Relaxed structures: ZrMo5N6

In ZrMo5N6, every Zr atom was replaced by Ti or Hf. Each began in the structure of ZrMo5N6, and the atoms and the lattice relaxed within its symmetry.

ZrMo5N6 (C2/m), unstable to distortion according to a learned potential, relaxed in PBE (CP2K):
{"group": "C2/m", "cell": {"a": 15.052, "b": 2.917, "c": 5.762, "beta": 90.1}, "sites": [["Mo", "2d", 0, 0.5, 0.5], ["Mo", "4i", 0.1675, 0, 0.4997], ["Mo", "4i", 0.1729, 0, 0], ["N", "4i", 0.0576, 0, 0.2575], ["N", "4i", 0.1142, 0.5, 0.746], ["N", "4i", 0.2211, 0.5, 0.2525], ["Zr", "2b", 0, 0.5, 0]]}

TiMo5N6 (C2/m), relaxed in PBE (CP2K):
{"group": "C2/m", "cell": {"a": 14.869, "b": 2.876, "c": 5.671, "beta": 90.12}, "sites": [["Mo", "2d", 0, 0.5, 0.5], ["Mo", "4i", 0.1644, 0, 0.4985], ["Mo", "4i", 0.1705, 0, 0.999], ["N", "4i", 0.0542, 0, 0.2398], ["N", "4i", 0.1105, 0.5, 0.7573], ["N", "4i", 0.2216, 0.5, 0.2577], ["Ti", "2b", 0, 0.5, 0]]}

HfMo5N6 (C2/m), relaxed in PBE (CP2K):
{"group": "C2/m", "cell": {"a": 14.986, "b": 2.918, "c": 5.739, "beta": 90.18}, "sites": [["Hf", "2b", 0, 0.5, 0], ["Mo", "2d", 0, 0.5, 0.5], ["Mo", "4i", 0.1664, 0, 0.4994], ["Mo", "4i", 0.173, 0, 0.9994], ["N", "4i", 0.0554, 0, 0.2485], ["N", "4i", 0.113, 0.5, 0.7515], ["N", "4i", 0.2211, 0.5, 0.2558]]}
